Tetragonal CrVAl from first principles

This crystal was built from MnFeAl (I4mm) by replacing Mn by Co, then replacing Fe by V, then replacing Co by Cr.

How was it computed?
PBEsol: plane-wave DFT (GPAW), gave the structure
MACE-MPA-0: machine-learned potential, relaxed for itself
r2SCAN: meta-GGA DFT (VASP), relaxed for itself

Computing times, on virtual CPUs of a shared Intel Xeon server
Method | k-points | One run
PBEsol (GPAW) | 13×13×13 | 1.7 min on 2 CPUs
r2SCAN (VASP) | 13×13×13 | not given
TM (VASP) | 13×13×13 | not given
RPA@PBEsol (VASP) | n/a | not given
MACE-MPA-0 | n/a | under 1 s on 1 CPU
One run is the wall time to compute the 3-atom cell from scratch, at fixed geometry with those k-points, plus any analysis of its bands, orbitals and charges, which differs between methods. The RPA's time for a cell covers about twenty starts of its program, on the primitive cell and several k-meshes, which count as one run.

The cell's proportions changed by 24% as it relaxed. The properties listed below are for a state with no moment on Cr. The Fermi velocity is from interpolated bands, which at times puts it 10 to 20% too low. The density of states is a broadened average over interpolated bands, and can be 20% or more from the value at the Fermi level itself.

What does the calculation predict?
Property | PBEsol | MACE-MPA-0 | r2SCAN
Formation energy (eV/atom) | n/a | −0.181 | −0.129
Volume per atom (Å³) | 13.09 | 13.46 | 13.16
Bulk modulus (GPa) | n/a | 160 | n/a
Density of states at E_F (states/eV per atom) | 0.68 | n/a | 0.63
Mean Fermi velocity (10⁵ m/s) | 2.8 | n/a | 2.8

It has no band gap in PBEsol, and the states at the Fermi level are mainly Cr d and V d.

What is known of its stability?
At 0 K, MACE-MPA-0 finds no imaginary vibration in a supercell of 24 atoms. The RPA's numerical error is about 5 meV per atom in a crystal with a clear gap and 15 in one without (40 in a magnetic metal), or at times three times that, so it doesn't resolve smaller differences. Its formation energies count from magnetic elements whose own energies can be 0.1 to 0.2 eV per atom off. In RPA@PBEsol (VASP), at the PBEsol geometry and so with some strain energy, this crystal's formation energy from the elements is −0.174 eV/atom.

Where are the atoms?
data_CrVAl
_symmetry_space_group_name_H-M 'I4mm'
_symmetry_Int_Tables_number 107
_cell_length_a 3.023
_cell_length_b 3.023
_cell_length_c 8.594
_cell_angle_alpha 90
_cell_angle_beta 90
_cell_angle_gamma 90
loop_
_atom_site_label
_atom_site_fract_x
_atom_site_fract_y
_atom_site_fract_z
Al1 0 0 0.327
Cr1 0 0 0.0092
V1 0 0 0.6364